TaNbRe2Si8 (P-1)

TaNbRe2Si8 was derived from NbReSi4 (C2/m; itself made from WSi2 by substitution) by replacing 50% of the Nb by Ta in an ordered pattern.

How was it computed?
PBE: plane-wave DFT (VASP), gave the structure
PET-OMAD-S: machine-learned potential, relaxed for itself

Computing times, on virtual CPUs of a shared server
Method | k-points | One run
PBE (VASP) | 8×6×6 | 3.5 min on 8 CPUs
LAK (VASP) | 8×6×6 | 13 min on 8 CPUs
PET-OMAD-S | n/a | under 1 s on 1 CPU
One run is the wall time to compute the 12-atom cell from scratch, at fixed geometry with those k-points, plus any analysis of its bands, orbitals and charges, which differs between methods.

The density of states is a broadened average over interpolated bands, and can be 20% or more from the value at the Fermi level itself. The k-mesh alone can make changes of about 3% in the density of states, so its trend here is hardly resolved.

Where are the atoms?
{"space_group": "P-1 (No. 2)", "abc_angstrom": [4.576, 6.455, 6.497], "angles": [104.38, 99.99, 110.66], "sites": [["Si", "2i", 0.4969, 0.082, 0.83], ["Si", "2i", 0.503, 0.4183, 0.1698], ["Si", "2i", 0.002, 0.8337, 0.334], ["Si", "2i", 0.0017, 0.3343, 0.3336], ["Ta", "1a", 0, 0, 0], ["Nb", "1c", 0, 0.5, 0], ["Re", "2i", 0.5006, 0.2506, 0.5006]]}

What is known of its stability?
At 0 K, PET-OMAD-S finds no imaginary vibration in a supercell of 24 atoms.

What does the calculation predict?
Property | PBE | PET-OMAD-S
Formation energy (eV/atom) | −0.408 | −0.487
Volume per atom (Å³) | 13.88 | 13.55
Bulk modulus (GPa) | n/a | 198
Density of states within 0.4 eV of E_F (states/eV per atom) | 0.21 | n/a

It has no band gap in PBE.